Relaxed structures from a DFT study of interstitial Pd in BN (P63/mmc)

They can include metastable forms and reference structures, such as a clean host or a free molecule. Learned potentials proposed many of the starting structures, and made any amorphous part.

A periodic cell (B48N48Pd, charge -2), relaxed in HSE06:
97
Lattice="3.7508 -6.4965 6.5286 -7.5016 0 6.5286 -5.001 -8.662 0" pbc="T T T"
B -2.486 -7.213 1.667
N -4.986 -5.768 1.7
N -2.485 -5.768 1.667
B -3.732 -5.048 1.677
B -1.227 -5.048 1.689
N -3.732 -3.605 1.691
B -3.733 -9.377 1.787
N -3.738 -7.932 1.767
B -4.984 -7.206 1.81
N -1.235 -3.602 1.77
B -2.486 -2.886 1.8
B 0.021 -2.884 1.786
N -2.495 -1.444 1.944
N 0.023 -1.441 1.944
N -6.239 -7.916 1.958
B -1.236 -0.712 1.982
N 0.015 -7.197 4.685
B 0.004 -5.764 4.731
N 1.25 -5.055 4.692
B -3.733 -12.295 4.823
N -2.485 -11.548 4.842
N -1.228 -9.374 4.832
B -1.212 -7.92 4.811
B -6.269 -3.582 4.815
B -5.021 -1.419 4.824
N -4.987 -11.549 4.926
B -2.474 -10.104 4.89
N -8.748 -9.372 4.923
B -8.741 -7.929 4.913
N -2.483 -7.207 4.905
B -7.491 -5.767 4.907
B -2.493 -5.763 4.91
N -6.246 -5.038 4.905
N -3.747 -5.04 4.939
N -1.252 -5.036 4.862
B -3.757 -3.593 4.928
B -1.244 -3.6 4.921
N -5.001 -2.871 4.865
B -7.5 -10.094 4.969
B -4.984 -10.106 4.974
N -6.239 -9.378 4.998
N -3.733 -9.38 4.959
B -6.233 -7.931 5
B -3.73 -7.932 4.967
N -7.485 -7.213 4.965
N -4.984 -7.207 4.982
B -4.998 -5.76 4.959
N -2.498 -2.876 4.954
Pd 2.515 -7.212 6.344
N -6.241 -12.263 8.14
B -7.494 -11.537 8.101
N -7.496 -10.097 8.089
N -2.479 -10.102 8.134
B -8.742 -9.374 8.128
N -8.748 -7.934 8.132
N -3.741 -3.595 8.098
N -3.737 -12.262 8.218
B -4.991 -11.533 8.165
B -2.485 -11.538 8.192
N -9.995 -10.094 8.18
N -4.987 -10.098 8.156
B -6.243 -9.358 8.159
B -3.733 -9.358 8.178
B -1.234 -9.376 8.178
N -6.256 -7.941 8.228
N -3.721 -7.941 8.236
N -1.227 -7.936 8.183
B -7.478 -7.221 8.181
B -2.498 -7.221 8.196
N -7.488 -5.766 8.193
N -2.488 -5.766 8.175
N -4.989 -5.75 8.232
B -6.222 -5.049 8.198
B -3.757 -5.049 8.168
B -1.245 -5.047 8.193
N -6.241 -3.593 8.179
B -4.99 -2.878 8.152
B -3.744 -13.699 8.332
B 0.008 -7.213 8.314
N 0.012 -5.767 8.29
B -4.991 -7.212 8.696
N -4.989 -7.207 10.302
B -7.484 -14.425 11.243
N -8.727 -13.716 11.2
B -4.99 -10.102 11.235
N -6.227 -9.38 11.194
N -3.753 -9.378 11.207
B -6.129 -7.869 11.18
B -3.851 -7.868 11.185
N -2.494 -7.196 11.215
B -4.988 -5.892 11.186
B -8.736 -12.29 11.3
N -7.485 -11.545 11.33
B -7.464 -10.089 11.295
N -6.228 -13.703 11.365
B -6.235 -12.263 11.352
N -4.984 -11.551 11.357

A periodic cell (B48N48Pd, charge +4), relaxed in HSE06:
97
Lattice="3.7508 -6.4965 6.5286 -7.5016 0 6.5286 -5.001 -8.662 0" pbc="T T T"
Pd -0.009 -0.004 0.01
B -2.464 -7.203 1.615
N -2.503 -5.781 1.624
B -1.244 -5.062 1.626
N -3.768 -7.957 1.68
N -6.242 -7.945 1.734
B -3.743 -5.046 1.696
N -3.749 -3.614 1.681
N -1.25 -3.614 1.661
B -2.508 -2.902 1.713
B 0.002 -2.934 1.675
N -5.001 -5.764 1.774
N -2.511 -1.453 1.784
N -0.001 -1.442 1.757
B -3.701 -9.425 1.858
B -5.002 -7.163 1.861
B -1.299 -0.753 1.877
B -8.738 -7.94 4.849
N 1.234 -5.041 4.787
B -6.244 -3.626 4.849
B -3.764 -12.254 4.864
N -5.004 -11.546 4.909
N -2.503 -11.546 4.901
B -7.497 -10.112 4.923
B -5.004 -10.104 4.921
B -2.504 -10.095 4.922
N -8.753 -9.383 4.908
N -6.253 -9.384 4.896
N -3.752 -9.382 4.9
N -1.25 -9.382 4.941
B -6.251 -7.942 4.908
B -3.751 -7.938 4.925
B -1.26 -7.939 4.944
N -7.502 -7.219 4.877
N -5.002 -7.219 4.894
N -2.501 -7.22 4.931
N 0.003 -7.217 4.94
B -7.502 -5.777 4.87
B -4.998 -5.776 4.913
B -2.505 -5.776 4.936
B -0.019 -5.772 4.882
N -6.252 -5.055 4.884
N -3.751 -5.056 4.931
N -1.254 -5.053 4.92
B -3.744 -3.618 4.93
B -1.253 -3.611 4.925
N -5.003 -2.888 4.907
N -2.503 -2.888 4.936
B -4.964 -1.466 4.893
N -6.249 -12.273 8.137
B -7.499 -11.551 8.148
B -5.008 -11.543 8.143
N -5 -10.105 8.141
B -6.247 -9.386 8.137
N -8.754 -7.944 8.134
N -6.251 -7.942 8.141
B -7.491 -7.221 8.129
B -5.001 -7.223 8.146
N -7.502 -5.778 8.134
B -1.258 -5.048 8.15
B -3.79 -13.695 8.182
N -3.748 -12.273 8.167
B -2.508 -11.534 8.225
N -7.499 -10.108 8.153
N -2.5 -10.105 8.189
B -8.734 -9.39 8.192
B -3.753 -9.385 8.16
B -1.249 -9.385 8.204
N -3.75 -7.942 8.177
N -1.25 -7.942 8.196
B -2.501 -7.219 8.164
B -0.016 -7.22 8.226
N -5 -5.779 8.172
N -2.503 -5.777 8.175
N -0.001 -5.777 8.166
B -6.248 -5.065 8.152
B -3.75 -5.054 8.151
N -6.251 -3.614 8.174
N -3.75 -3.612 8.164
B -4.99 -2.905 8.21
N -9.988 -10.118 8.288
B -7.456 -14.405 11.201
B -3.748 -7.999 11.216
B -5.054 -5.736 11.219
N -8.755 -13.717 11.321
N -6.242 -13.707 11.293
N -3.752 -9.398 11.302
N -2.51 -7.213 11.344
B -6.245 -12.258 11.364
B -8.755 -12.225 11.401
N -7.503 -11.546 11.415
N -5.003 -11.548 11.394
B -7.508 -10.098 11.45
B -5.01 -10.115 11.38
N -4.981 -7.204 11.395
N -6.249 -9.379 11.453
B -6.286 -7.957 11.46

A periodic cell (B48N48Pd, charge +3, net moment 1 μB), relaxed in HSE06:
97
Lattice="3.7508 -6.4965 6.5286 -7.5016 0 6.5286 -5.001 -8.662 0" pbc="T T T"
Pd -5.002 -8.663 0.008
B -1.244 -5.059 1.648
N -1.249 -3.607 1.645
B 0.002 -2.925 1.634
N -6.236 -7.949 1.727
N -2.497 -5.776 1.699
B -3.742 -5.047 1.732
N -3.751 -3.613 1.687
B -2.509 -2.901 1.701
N 0.002 -1.425 1.706
B -2.463 -7.202 1.75
N -4.999 -5.767 1.793
N -2.515 -1.453 1.769
B -3.697 -9.399 1.886
N -3.74 -7.938 1.867
B -4.986 -7.172 1.898
B -1.299 -0.749 1.851
B -0.018 -5.772 4.837
N 1.238 -5.045 4.766
B -3.76 -12.26 4.869
N -2.5 -11.551 4.921
N -4.999 -11.546 4.906
B -7.494 -10.108 4.931
B -5 -10.103 4.934
B -2.501 -10.097 4.934
N -8.753 -9.381 4.914
N -6.249 -9.38 4.915
N -3.749 -9.381 4.922
N -1.251 -9.383 4.929
B -8.735 -7.938 4.861
B -6.247 -7.937 4.926
B -3.748 -7.935 4.941
B -1.259 -7.939 4.917
N -7.498 -7.215 4.89
N -4.999 -7.214 4.918
N -2.5 -7.215 4.935
N -0.004 -7.217 4.86
B -7.499 -5.772 4.876
B -4.997 -5.77 4.925
B -2.502 -5.771 4.931
N -6.25 -5.049 4.891
N -3.75 -5.049 4.936
N -1.252 -5.05 4.903
B -6.247 -3.618 4.851
B -3.742 -3.612 4.932
B -1.25 -3.607 4.918
N -5.002 -2.884 4.909
N -2.499 -2.883 4.936
B -4.969 -1.462 4.901
N -6.253 -12.277 8.138
B -5.011 -11.549 8.143
N -5.003 -10.111 8.139
B -6.251 -9.39 8.143
B -3.755 -9.39 8.15
N -6.252 -7.945 8.139
B -5.005 -7.225 8.133
B -2.506 -7.224 8.148
N -7.503 -5.777 8.145
B -6.252 -5.064 8.14
B -3.753 -5.058 8.14
B -1.259 -5.052 8.143
B -3.784 -13.699 8.173
N -3.751 -12.277 8.165
B -7.503 -11.554 8.157
B -2.507 -11.543 8.224
N -7.501 -10.111 8.171
N -2.502 -10.112 8.184
B -8.734 -9.388 8.237
B -1.254 -9.388 8.198
N -8.749 -7.943 8.214
N -3.754 -7.946 8.156
N -1.254 -7.945 8.185
B -7.493 -7.222 8.157
B -0.018 -7.223 8.213
N -5.003 -5.779 8.152
N -2.504 -5.781 8.16
N 0 -5.78 8.16
N -6.253 -3.61 8.153
N -3.754 -3.615 8.168
B -4.993 -2.9 8.206
N -9.99 -10.115 8.308
B -7.454 -14.411 11.223
B -3.766 -7.988 11.177
N -5.013 -7.223 11.207
B -5.056 -5.762 11.188
N -6.238 -13.708 11.306
B -5.011 -10.114 11.342
N -3.753 -9.393 11.281
B -6.29 -7.959 11.324
N -2.517 -7.212 11.347
N -8.755 -13.736 11.368
B -6.244 -12.26 11.373
B -8.755 -12.235 11.441
N -7.504 -11.553 11.429
N -5.002 -11.548 11.387
B -7.509 -10.102 11.427
N -6.255 -9.385 11.375

A periodic cell (B48N48Pd, charge +4), relaxed in DD-RSH-CAM:
97
Lattice="3.7508 -6.4965 6.5286 -7.5016 0 6.5286 -5.001 -8.662 0" pbc="T T T"
Pd -5.006 -8.659 0.009
N -3.772 -7.956 1.645
B -2.458 -7.198 1.592
N -2.5 -5.779 1.621
B -1.241 -5.06 1.622
N -1.249 -3.61 1.635
B 0.003 -2.938 1.62
N -6.229 -7.953 1.669
B -3.741 -5.042 1.689
N -3.75 -3.612 1.682
B -2.508 -2.904 1.695
N 0.002 -1.428 1.678
B -3.691 -9.421 1.832
B -4.999 -7.154 1.838
N -5.001 -5.76 1.761
N -2.512 -1.453 1.766
B -1.304 -0.757 1.841
N 1.236 -5.044 4.795
B -3.765 -12.254 4.869
N -5.002 -11.544 4.891
N -2.502 -11.55 4.915
B -7.493 -10.11 4.915
B -5.002 -10.102 4.903
B -2.503 -10.096 4.918
N -8.754 -9.382 4.919
N -6.25 -9.381 4.875
N -3.75 -9.382 4.878
N -1.251 -9.383 4.935
B -8.732 -7.939 4.858
B -6.247 -7.939 4.892
B -3.749 -7.938 4.907
B -1.264 -7.941 4.93
N -7.498 -7.217 4.866
N -4.999 -7.217 4.87
N -2.502 -7.216 4.912
N -0.002 -7.215 4.934
B -7.499 -5.775 4.865
B -4.996 -5.774 4.897
B -2.505 -5.772 4.918
B -0.024 -5.769 4.88
N -6.25 -5.054 4.875
N -3.751 -5.051 4.917
N -1.254 -5.049 4.907
B -6.242 -3.627 4.859
B -3.741 -3.615 4.925
B -1.252 -3.607 4.91
N -5.004 -2.885 4.922
N -2.502 -2.884 4.923
B -4.959 -1.468 4.937
B -3.792 -13.694 8.137
N -8.753 -7.944 8.14
B -7.49 -7.22 8.144
N -7.502 -5.777 8.139
N -6.25 -12.276 8.151
N -3.749 -12.277 8.153
B -7.5 -11.554 8.164
B -5.011 -11.545 8.15
B -2.512 -11.533 8.216
N -7.499 -10.112 8.167
N -5.003 -10.109 8.158
N -2.503 -10.106 8.199
B -8.728 -9.39 8.195
B -6.249 -9.387 8.156
B -3.758 -9.387 8.176
B -1.254 -9.385 8.209
N -6.252 -7.943 8.162
N -3.755 -7.943 8.204
N -1.254 -7.942 8.208
B -5.004 -7.222 8.167
B -2.506 -7.222 8.182
B -0.02 -7.222 8.216
N -5.001 -5.778 8.195
N -2.501 -5.78 8.198
N 0.001 -5.779 8.156
B -6.249 -5.066 8.156
B -3.749 -5.059 8.171
B -1.258 -5.05 8.159
N -6.251 -3.612 8.159
N -3.751 -3.616 8.183
B -4.988 -2.907 8.205
N -9.987 -10.117 8.279
B -7.449 -14.405 11.234
B -3.754 -8.006 11.237
B -5.06 -5.741 11.242
N -6.241 -13.709 11.31
N -3.753 -9.399 11.313
N -8.755 -13.733 11.396
B -6.245 -12.258 11.379
N -7.504 -11.551 11.44
N -5.004 -11.549 11.393
B -5.012 -10.119 11.386
N -4.983 -7.206 11.429
N -2.522 -7.209 11.408
B -8.755 -12.223 11.454
B -7.512 -10.1 11.451
N -6.252 -9.382 11.453
B -6.298 -7.963 11.486

A periodic cell (B48N48Pd, charge +2, net moment 2 μB), relaxed in DD-RSH-CAM:
97
Lattice="3.7508 -6.4965 6.5286 -7.5016 0 6.5286 -5.001 -8.662 0" pbc="T T T"
Pd -5.001 -8.663 0.009
B -2.474 -7.208 1.73
N -2.501 -5.778 1.701
B -1.245 -5.061 1.669
B -3.747 -5.048 1.733
N -3.748 -3.613 1.695
N -1.25 -3.615 1.697
B -2.503 -2.897 1.729
B 0 -2.921 1.722
N -6.252 -7.944 1.827
N -3.752 -7.945 1.832
N -5.001 -5.769 1.799
N -2.51 -1.45 1.793
N 0 -1.446 1.828
B -3.714 -9.408 1.901
B -5.002 -7.182 1.907
B -1.285 -0.746 1.903
B -8.742 -7.94 4.843
B -0.014 -5.772 4.845
N 1.239 -5.046 4.762
B -6.247 -3.619 4.837
B -4.976 -1.459 4.832
B -3.758 -12.261 4.852
N -5.002 -11.547 4.911
N -2.502 -11.548 4.875
B -7.498 -10.11 4.924
B -5.003 -10.105 4.944
B -2.502 -10.099 4.92
N -8.753 -9.383 4.877
N -6.252 -9.382 4.931
N -3.752 -9.383 4.933
N -1.251 -9.382 4.916
B -6.251 -7.939 4.938
B -1.256 -7.939 4.914
N -7.502 -7.217 4.895
N -5.002 -7.217 4.937
N -2.502 -7.218 4.935
N 0 -7.217 4.865
B -7.502 -5.774 4.88
B -5.001 -5.773 4.931
B -2.503 -5.774 4.934
N -6.253 -5.053 4.895
N -3.752 -5.053 4.937
N -1.253 -5.052 4.908
B -3.748 -3.613 4.919
B -1.253 -3.609 4.922
N -5.003 -2.886 4.871
N -2.502 -2.887 4.932
B -3.751 -7.938 4.952
N -6.252 -12.274 8.142
N -5.001 -10.109 8.137
B -6.248 -9.386 8.141
B -3.753 -9.387 8.143
N -6.252 -7.942 8.139
N -3.75 -7.942 8.138
B -5.002 -7.223 8.123
B -2.501 -7.221 8.136
N -5.001 -5.779 8.141
N -2.501 -5.777 8.143
B -3.751 -5.056 8.13
B -3.777 -13.7 8.242
N -3.75 -12.273 8.203
B -7.5 -11.551 8.153
B -5.006 -11.549 8.155
B -2.504 -11.542 8.237
N -7.5 -10.108 8.166
N -2.501 -10.108 8.179
B -8.739 -9.389 8.23
B -1.251 -9.389 8.194
N -8.752 -7.944 8.209
N -1.252 -7.945 8.179
B -7.497 -7.221 8.161
B -0.012 -7.221 8.231
N -7.501 -5.778 8.159
N 0.001 -5.778 8.197
B -6.25 -5.06 8.155
B -1.254 -5.051 8.15
N -6.252 -3.612 8.199
N -3.75 -3.613 8.163
B -4.994 -2.9 8.222
N -9.993 -10.115 8.313
B -7.467 -14.416 11.172
N -8.752 -13.715 11.246
B -3.752 -7.98 11.168
N -5 -7.215 11.242
N -2.503 -7.217 11.247
B -5.038 -5.751 11.173
N -6.243 -13.709 11.281
B -6.249 -12.262 11.346
B -5.007 -10.112 11.342
N -3.751 -9.392 11.276
B -6.278 -7.952 11.344
B -8.754 -12.24 11.353
N -7.503 -11.547 11.377
N -5.004 -11.547 11.38
B -7.508 -10.101 11.405
N -6.253 -9.382 11.373

A periodic cell (B48N48Pd, charge +1, net moment 1 μB), relaxed in DD-RSH-CAM:
97
Lattice="3.7508 -6.4965 6.5286 -7.5016 0 6.5286 -5.001 -8.662 0" pbc="T T T"
B -2.482 -7.214 1.703
N -2.489 -5.773 1.683
B -3.735 -5.051 1.719
B -1.238 -5.052 1.658
N -3.737 -3.61 1.713
N -1.237 -3.608 1.732
B -3.724 -9.384 1.815
N -3.734 -7.938 1.819
N -4.988 -5.773 1.779
B -2.489 -2.898 1.79
B 0.017 -2.898 1.758
B -4.966 -7.201 1.891
N -2.492 -1.451 1.922
N 0.021 -1.452 1.908
N -6.24 -7.936 1.996
B -1.235 -0.753 2.053
N 1.255 -5.045 4.616
N 0.007 -7.217 4.709
B -0.003 -5.771 4.711
B -3.742 -12.26 4.767
N -2.489 -11.549 4.794
N -1.238 -9.383 4.845
B -1.244 -7.942 4.825
N -1.239 -5.052 4.846
N -4.987 -11.55 4.887
B -4.986 -10.106 4.94
B -2.488 -10.104 4.869
N -8.741 -9.384 4.921
N -3.736 -9.385 4.931
B -8.742 -7.941 4.91
B -3.737 -7.941 4.941
N -7.492 -7.217 4.948
N -2.487 -7.219 4.898
B -7.49 -5.773 4.921
B -4.989 -5.773 4.949
B -2.491 -5.776 4.899
N -6.24 -5.05 4.926
N -3.738 -5.053 4.937
B -6.236 -3.611 4.866
B -3.74 -3.61 4.93
B -1.239 -3.608 4.896
N -4.99 -2.885 4.891
N -2.489 -2.889 4.942
B -4.985 -1.445 4.852
B -7.49 -10.108 4.953
N -6.238 -9.383 4.959
B -6.24 -7.938 4.973
N -4.987 -7.218 4.962
Pd 2.516 -6.495 6.527
B -7.489 -11.546 8.122
N -7.492 -10.103 8.117
N -4.989 -10.105 8.127
B -6.24 -9.384 8.104
B -3.737 -9.384 8.132
N -6.239 -7.939 8.092
N -3.736 -7.94 8.105
B -7.49 -7.216 8.114
B -4.988 -7.218 8.081
B -2.486 -7.217 8.142
N -7.492 -5.771 8.124
N -4.987 -5.772 8.094
N -2.484 -5.774 8.13
B -6.241 -5.052 8.114
B -3.735 -5.049 8.099
N -3.739 -3.606 8.11
N -6.238 -12.27 8.16
B -4.992 -11.545 8.186
N -9.99 -10.103 8.209
N -2.486 -10.106 8.182
B -8.739 -9.379 8.155
B -1.236 -9.385 8.213
N -8.741 -7.936 8.157
N -1.235 -7.94 8.216
B -1.24 -5.048 8.199
N -6.239 -3.608 8.166
B -4.988 -2.885 8.157
N -3.74 -12.268 8.285
B -2.487 -11.544 8.262
B 0.003 -7.221 8.345
N 0.01 -5.774 8.329
B -3.761 -13.695 8.407
B -4.989 -5.741 11.001
N -8.733 -13.705 11.132
N -4.991 -7.219 11.057
B -7.479 -14.434 11.236
B -6.264 -7.956 11.164
B -3.719 -7.956 11.173
B -8.738 -12.258 11.265
N -7.49 -11.547 11.342
B -7.494 -10.106 11.337
B -4.99 -10.108 11.32
N -6.24 -9.384 11.277
N -3.738 -9.383 11.296
N -2.486 -7.219 11.25
N -6.242 -13.714 11.365
B -6.24 -12.269 11.37
N -4.99 -11.546 11.4

A periodic cell (B48N48Pd), relaxed in DD-RSH-CAM:
97
Lattice="3.7508 -6.4965 6.5286 -7.5016 0 6.5286 -5.001 -8.662 0" pbc="T T T"
B -2.489 -7.21 1.736
N -4.995 -5.772 1.746
N -2.492 -5.768 1.704
B -3.744 -5.05 1.712
B -1.241 -5.046 1.686
N -3.745 -3.609 1.705
N -1.243 -3.604 1.763
B -2.499 -2.888 1.799
B 0.01 -2.889 1.799
B -3.733 -9.378 1.857
N -3.734 -7.93 1.864
B -4.99 -7.206 1.869
N -2.516 -1.453 1.928
N -6.25 -7.926 1.977
N 0.016 -1.448 1.973
B -1.264 -0.731 1.988
N 1.247 -5.04 4.734
B -3.747 -12.266 4.836
N -2.494 -11.545 4.834
N 0.003 -7.211 4.778
B 0.003 -5.766 4.802
B -6.247 -3.607 4.824
N -4.997 -2.882 4.846
B -4.993 -1.438 4.786
N -4.996 -11.545 4.922
B -7.499 -10.102 4.938
B -2.493 -10.103 4.894
N -8.746 -9.378 4.884
N -3.744 -9.381 4.946
N -1.244 -9.378 4.868
B -8.747 -7.935 4.875
B -3.743 -7.937 4.95
B -1.244 -7.934 4.865
N -7.497 -7.213 4.929
N -2.493 -7.213 4.924
B -7.498 -5.77 4.895
B -4.997 -5.771 4.935
B -2.497 -5.769 4.921
N -6.246 -5.05 4.898
N -3.748 -5.047 4.931
N -1.247 -5.049 4.893
B -3.748 -3.603 4.912
B -1.246 -3.606 4.923
N -2.496 -2.883 4.939
B -4.995 -10.103 4.954
N -6.247 -9.38 4.966
B -6.247 -7.936 4.959
N -4.995 -7.215 4.96
Pd 3.086 -6.879 6.509
N -6.243 -12.267 8.137
B -7.493 -11.542 8.123
N -7.494 -10.098 8.126
N -4.993 -10.102 8.111
B -6.243 -9.377 8.106
B -3.742 -9.379 8.113
N -6.245 -7.933 8.094
N -3.742 -7.935 8.085
B -7.494 -7.211 8.136
B -4.993 -7.211 8.083
B -2.491 -7.214 8.12
N -4.993 -5.766 8.089
N -2.49 -5.769 8.111
B -6.243 -5.044 8.14
B -3.741 -5.046 8.102
N -3.743 -3.601 8.12
N -3.743 -12.268 8.222
B -4.993 -11.545 8.152
B -2.493 -11.544 8.215
N -9.994 -10.098 8.245
N -2.493 -10.103 8.152
B -8.743 -9.377 8.182
B -1.243 -9.382 8.186
N -8.744 -7.933 8.188
N -1.244 -7.938 8.178
N -7.494 -5.766 8.151
B -1.24 -5.049 8.163
N -6.243 -3.601 8.204
B -4.991 -2.879 8.187
B -3.75 -13.706 8.325
B 0.001 -7.22 8.299
N 0.007 -5.774 8.264
N -5.006 -7.219 10.982
N -8.736 -13.695 11.135
N -2.476 -7.211 11.148
B -7.486 -14.425 11.191
B -6.255 -7.939 11.204
B -3.739 -7.943 11.165
B -4.999 -5.761 11.17
N -6.243 -13.708 11.326
B -8.743 -12.263 11.282
B -6.246 -12.265 11.349
N -7.494 -11.541 11.338
B -4.994 -10.104 11.303
N -6.245 -9.379 11.286
N -3.743 -9.39 11.251
N -4.996 -11.545 11.376
B -7.495 -10.099 11.35

A periodic cell (B48N48Pd, charge -1, net moment 1 μB), relaxed in DD-RSH-CAM:
97
Lattice="3.7508 -6.4965 6.5286 -7.5016 0 6.5286 -5.001 -8.662 0" pbc="T T T"
B -2.497 -7.214 1.707
N -2.488 -5.767 1.7
B -3.739 -5.044 1.726
B -1.239 -5.035 1.697
N -3.741 -3.604 1.746
N -3.741 -7.934 1.828
N -4.988 -5.762 1.761
N -1.236 -3.598 1.812
B -3.735 -9.386 1.87
B -4.996 -7.202 1.895
B -2.497 -2.877 1.875
B 0.026 -2.877 1.86
B -1.236 -0.71 1.901
N -2.519 -1.455 2.039
N 0.046 -1.456 2.047
N -6.239 -7.892 2.066
N 0.003 -7.204 4.667
B 0.007 -5.762 4.734
N 1.253 -5.039 4.688
B -3.741 -12.27 4.828
N -2.488 -11.544 4.842
N -1.238 -9.375 4.828
B -1.231 -7.928 4.805
B -6.247 -3.597 4.811
B -4.996 -1.429 4.83
N -4.989 -11.544 4.933
B -2.486 -10.101 4.886
N -8.745 -9.372 4.932
B -8.74 -7.93 4.915
B -3.737 -7.93 4.949
N -2.485 -7.21 4.9
B -7.491 -5.766 4.895
B -4.99 -5.765 4.939
B -2.489 -5.767 4.904
N -6.24 -5.043 4.894
N -3.739 -5.042 4.933
N -1.242 -5.044 4.868
B -3.743 -3.596 4.926
B -1.239 -3.602 4.927
N -4.992 -2.877 4.866
B -7.493 -10.095 4.957
B -4.988 -10.099 4.956
N -6.24 -9.377 4.988
N -3.735 -9.374 4.954
B -6.239 -7.933 4.965
N -7.49 -7.207 4.955
N -4.988 -7.208 4.971
N -2.489 -2.879 4.962
Pd 2.506 -7.225 6.367
B -7.487 -11.542 8.124
N -7.489 -10.097 8.109
N -4.988 -10.099 8.101
B -6.239 -9.374 8.086
B -3.737 -9.374 8.106
N -6.245 -7.932 8.06
N -3.735 -7.932 8.065
B -7.493 -7.207 8.112
B -4.989 -7.21 8.074
B -2.485 -7.212 8.13
N -7.492 -5.762 8.142
N -4.987 -5.763 8.067
N -2.482 -5.767 8.125
B -6.237 -5.043 8.137
B -3.735 -5.046 8.102
N -3.736 -3.601 8.122
N -6.236 -12.265 8.153
B -4.985 -11.541 8.165
B -2.486 -11.539 8.231
N -9.985 -10.099 8.241
N -2.488 -10.097 8.155
B -8.741 -9.376 8.161
B -1.237 -9.376 8.214
N -8.744 -7.932 8.155
N -1.24 -7.934 8.219
B -1.227 -5.05 8.195
N -6.234 -3.604 8.221
B -4.987 -2.879 8.191
N -3.738 -12.258 8.256
N 0.016 -5.769 8.327
B -3.731 -13.699 8.402
B 0.011 -7.222 8.38
N -4.992 -7.21 10.747
B -6.229 -7.926 11.127
B -3.753 -7.922 11.148
N -8.732 -13.699 11.196
B -4.988 -10.101 11.235
N -6.24 -9.387 11.176
N -3.737 -9.385 11.195
N -2.479 -7.204 11.212
B -4.989 -5.784 11.161
B -7.487 -14.425 11.253
B -8.737 -12.268 11.307
N -7.487 -11.541 11.337
B -7.485 -10.096 11.296
N -6.238 -13.705 11.372
B -6.239 -12.264 11.358
N -4.989 -11.542 11.355

A periodic cell (B48N48Pd, charge -2), relaxed in DD-RSH-CAM:
97
Lattice="3.7508 -6.4965 6.5286 -7.5016 0 6.5286 -5.001 -8.662 0" pbc="T T T"
B -2.487 -7.214 1.676
N -4.985 -5.769 1.709
N -2.486 -5.768 1.678
B -3.733 -5.046 1.687
B -1.227 -5.05 1.698
N -3.731 -3.604 1.704
B -3.734 -9.375 1.786
N -3.741 -7.93 1.766
B -4.988 -7.207 1.807
N -1.235 -3.603 1.772
B -2.485 -2.884 1.802
B 0.019 -2.882 1.788
N -2.496 -1.442 1.943
N 0.024 -1.439 1.94
N -6.239 -7.92 1.952
B -1.236 -0.714 1.98
N 0.011 -7.193 4.677
B 0.005 -5.762 4.728
N 1.249 -5.051 4.682
B -3.735 -12.291 4.812
N -2.484 -11.549 4.829
N -1.231 -9.375 4.822
B -1.211 -7.921 4.802
B -6.268 -3.584 4.807
B -5.019 -1.42 4.815
N -4.99 -11.547 4.912
B -2.476 -10.106 4.875
N -8.747 -9.372 4.91
N -3.732 -9.377 4.94
B -8.739 -7.929 4.9
B -3.73 -7.929 4.949
N -7.484 -7.212 4.946
N -2.482 -7.207 4.893
B -7.491 -5.766 4.895
B -4.997 -5.762 4.944
B -2.495 -5.762 4.901
N -6.244 -5.04 4.893
N -3.748 -5.038 4.928
N -1.253 -5.037 4.856
B -3.756 -3.591 4.917
B -1.245 -3.601 4.91
N -5.001 -2.872 4.856
N -2.497 -2.874 4.942
B -7.499 -10.093 4.954
B -4.982 -10.105 4.957
N -6.238 -9.379 4.979
B -6.234 -7.932 4.98
N -4.986 -7.209 4.961
Pd 2.512 -7.211 6.343
B -7.494 -11.539 8.121
N -7.496 -10.099 8.107
B -8.741 -9.374 8.146
N -8.747 -7.933 8.148
N -3.742 -3.594 8.118
N -6.239 -12.263 8.153
N -3.738 -12.264 8.225
B -4.99 -11.531 8.176
B -2.486 -11.54 8.202
N -9.995 -10.094 8.192
N -4.989 -10.095 8.17
N -2.478 -10.104 8.154
B -6.245 -9.357 8.174
B -3.731 -9.359 8.193
B -1.233 -9.377 8.195
N -6.254 -7.94 8.241
N -3.721 -7.943 8.248
N -1.227 -7.936 8.2
B -7.476 -7.222 8.196
B -2.499 -7.223 8.21
N -7.488 -5.767 8.206
N -2.488 -5.768 8.189
N -4.989 -5.747 8.244
B -6.222 -5.048 8.211
B -3.756 -5.049 8.184
B -1.246 -5.048 8.202
N -6.243 -3.592 8.195
B -4.991 -2.878 8.168
B -3.742 -13.701 8.329
B 0.008 -7.212 8.316
N 0.013 -5.766 8.291
B -4.988 -7.209 8.709
N -4.992 -7.21 10.31
B -7.486 -14.425 11.24
N -8.727 -13.713 11.191
B -4.988 -10.104 11.234
N -6.225 -9.385 11.186
N -3.751 -9.38 11.199
B -6.135 -7.873 11.185
B -3.847 -7.87 11.187
N -2.49 -7.195 11.206
B -4.989 -5.889 11.187
B -8.733 -12.288 11.293
B -6.235 -12.266 11.347
N -7.482 -11.544 11.325
B -7.465 -10.088 11.289
N -6.227 -13.705 11.357
N -4.985 -11.553 11.35
